Relaxed structures: Y2Zn17

The amount of Ni in Y2Zn17 was varied, by putting it in place of one Zn atom (14-fold site) in cells of 38 and 19 atoms. In each cell the atoms and the lattice relaxed.

Y2Zn17 (R-3m), relaxed in r2SCAN (VASP):
{"group": "R-3m", "cell": {"a": 8.867, "c": 12.952}, "sites": [["Y", "6c", 0, 0, 0.3359], ["Zn", "6c", 0, 0, 0.0992], ["Zn", "9d", 0, 0.5, 0.5], ["Zn", "18f", 0, 0.2952, 0], ["Zn", "18h", 0.0079, 0.504, 0.1537]]}

Ni substituting for Zn (14-fold site) in Y2Zn17 (R-3m), 2.94% Ni, relaxed in r2SCAN (VASP):
{"group": "R3m", "cell": {"a": 8.828, "c": 25.947}, "sites": [["Ni", "3a", 0, 0, 0.9506], ["Y", "3a", 0, 0, 0.1681], ["Y", "3a", 0, 0, 0.3322], ["Y", "3a", 0, 0, 0.6682], ["Y", "3a", 0, 0, 0.8341], ["Zn", "3a", 0, 0, 0.0473], ["Zn", "3a", 0, 0, 0.4509], ["Zn", "3a", 0, 0, 0.5505], ["Zn", "9b", 0.0001, 0.5, 0.7499], ["Zn", "9b", 0.0074, 0.5037, 0.9239], ["Zn", "9b", 0.0099, 0.505, 0.4238], ["Zn", "9b", 0.1682, 0.3363, 0.9106], ["Zn", "9b", 0.1704, 0.3407, 0.409], ["Zn", "9b", 0.1716, 0.3432, 0.5831], ["Zn", "18c", 0.0003, 0.2898, 0.9993], ["Zn", "18c", 0.0378, 0.371, 0.1669]]}

Ni substituting for Zn (14-fold site) in Y2Zn17 (R-3m), 2.94% Ni, relaxed in PBEsol (VASP):
{"group": "R3m", "cell": {"a": 8.773, "c": 25.808}, "sites": [["Ni", "3a", 0, 0, 0.9506], ["Y", "3a", 0, 0, 0.1682], ["Y", "3a", 0, 0, 0.3323], ["Y", "3a", 0, 0, 0.6682], ["Y", "3a", 0, 0, 0.8341], ["Zn", "3a", 0, 0, 0.0477], ["Zn", "3a", 0, 0, 0.4508], ["Zn", "3a", 0, 0, 0.5507], ["Zn", "9b", 0.0002, 0.5001, 0.75], ["Zn", "9b", 0.008, 0.504, 0.9243], ["Zn", "9b", 0.0106, 0.5053, 0.4241], ["Zn", "9b", 0.1683, 0.3366, 0.9103], ["Zn", "9b", 0.1704, 0.3408, 0.4084], ["Zn", "9b", 0.1715, 0.343, 0.5831], ["Zn", "18c", 0.0003, 0.2906, 0.9993], ["Zn", "18c", 0.0366, 0.3698, 0.1668]]}

Ni substituting for Zn (14-fold site) in Y2Zn17 (R-3m), 5.88% Ni, relaxed in r2SCAN (VASP):
{"group": "R3m", "cell": {"a": 8.803, "c": 12.952}, "sites": [["Ni", "3a", 0, 0, 0.0984], ["Y", "3a", 0, 0, 0.3308], ["Y", "3a", 0, 0, 0.664], ["Zn", "3a", 0, 0, 0.9036], ["Zn", "9b", 0.0091, 0.5046, 0.1517], ["Zn", "9b", 0.1676, 0.3352, 0.1805], ["Zn", "9b", 0.171, 0.3421, 0.8336], ["Zn", "18c", 0.0004, 0.2903, 0.001]]}

Ni substituting for Zn (14-fold site) in Y2Zn17 (R-3m), 5.88% Ni, relaxed in PBEsol (VASP):
{"group": "R3m", "cell": {"a": 8.749, "c": 12.885}, "sites": [["Ni", "3a", 0, 0, 0.0985], ["Y", "3a", 0, 0, 0.3308], ["Y", "3a", 0, 0, 0.6639], ["Zn", "3a", 0, 0, 0.9028], ["Zn", "9b", 0.0086, 0.5043, 0.151], ["Zn", "9b", 0.168, 0.3361, 0.1815], ["Zn", "9b", 0.1714, 0.3428, 0.8336], ["Zn", "18c", 0.0003, 0.2909, 0.001]]}
